Relaxed structures: InGaSSe

One point defect at a time was put into InGaSSe: Se-on-S antisite (site 4 of 4); In vacancy (next to 1 In and 3 S). The perfect cell has 48 atoms. Its lattice was held, and the atoms relaxed.

InGaSSe (P3m1), relaxed in PBE+D3(BJ) (GPAW):
{"group": "P3m1", "cell": {"a": 3.814, "c": 31.975}, "sites": [["Ga", "1a", 0, 0, 0.0477], ["Ga", "1a", 0, 0, 0.4485], ["Ga", "1b", "1/3", "2/3", 0.2098], ["Ga", "1b", "1/3", "2/3", 0.2865], ["In", "1a", 0, 0, 0.5303], ["In", "1a", 0, 0, 0.9657], ["In", "1b", "1/3", "2/3", 0.7123], ["In", "1b", "1/3", "2/3", 0.7991], ["S", "1b", "1/3", "2/3", 0.0792], ["S", "1b", "1/3", "2/3", 0.4171], ["S", "1b", "1/3", "2/3", 0.9277], ["S", "1c", "2/3", "1/3", 0.8372], ["Se", "1b", "1/3", "2/3", 0.5741], ["Se", "1c", "2/3", "1/3", 0.1734], ["Se", "1c", "2/3", "1/3", 0.323], ["Se", "1c", "2/3", "1/3", 0.6683]]}

A neutral Se-on-S antisite (site 4 of 4) in InGaSSe (P3m1), 48-atom cell, relaxed in PBE+D3(BJ) (GPAW):
{"group": "P31m", "cell": {"a": 6.606, "c": 31.975}, "sites": [["Ga", "1a", 0, 0, 0.7144], ["Ga", "1a", 0, 0, 0.791], ["Ga", "2b", "1/3", "2/3", 0.7145], ["Ga", "2b", "1/3", "2/3", 0.7911], ["Ga", "3c", 0, 0.3333, 0.9526], ["Ga", "3c", 0, 0.3414, 0.5502], ["In", "1a", 0, 0, 0.2004], ["In", "1a", 0, 0, 0.2872], ["In", "2b", "1/3", "2/3", 0.2005], ["In", "2b", "1/3", "2/3", 0.2873], ["In", "3c", 0, 0.3333, 0.0346], ["In", "3c", 0, 0.3365, 0.4685], ["S", "1a", 0, 0, 0.0725], ["S", "1a", 0, 0, 0.9212], ["S", "2b", "1/3", "2/3", 0.0725], ["S", "2b", "1/3", "2/3", 0.5823], ["S", "2b", "1/3", "2/3", 0.9212], ["S", "3c", 0, 0.6665, 0.1624], ["Se", "1a", 0, 0, 0.4258], ["Se", "1a", 0, 0, 0.5856], ["Se", "2b", "1/3", "2/3", 0.4242], ["Se", "3c", 0, 0.6661, 0.678], ["Se", "3c", 0, 0.6668, 0.8275], ["Se", "3c", 0, 0.667, 0.3311]]}

A neutral In vacancy (next to 1 In and 3 S) in InGaSSe (P3m1), 48-atom cell, spin-polarized, relaxed in PBE+D3(BJ) (GPAW):
{"group": "P31m", "cell": {"a": 6.606, "c": 31.975}, "sites": [["Ga", "1a", 0, 0, 0.715], ["Ga", "1a", 0, 0, 0.792], ["Ga", "2b", "1/3", "2/3", 0.715], ["Ga", "2b", "1/3", "2/3", 0.7921], ["Ga", "3c", 0, 0.3347, 0.5412], ["Ga", "3c", 0, 0.3347, 0.9639], ["In", "1a", 0, 0, 0.245], ["In", "2b", "1/3", "2/3", 0.2014], ["In", "2b", "1/3", "2/3", 0.2885], ["In", "3c", 0, 0.3339, 0.0464], ["In", "3c", 0, 0.3354, 0.4589], ["S", "1a", 0, 0, 0.084], ["S", "1a", 0, 0, 0.5725], ["S", "1a", 0, 0, 0.9327], ["S", "2b", "1/3", "2/3", 0.085], ["S", "2b", "1/3", "2/3", 0.5732], ["S", "2b", "1/3", "2/3", 0.932], ["S", "3c", 0, 0.7187, 0.1809], ["Se", "1a", 0, 0, 0.4157], ["Se", "2b", "1/3", "2/3", 0.4144], ["Se", "3c", 0, 0.6667, 0.6782], ["Se", "3c", 0, 0.6667, 0.8288], ["Se", "3c", 0, 0.7231, 0.3147]]}
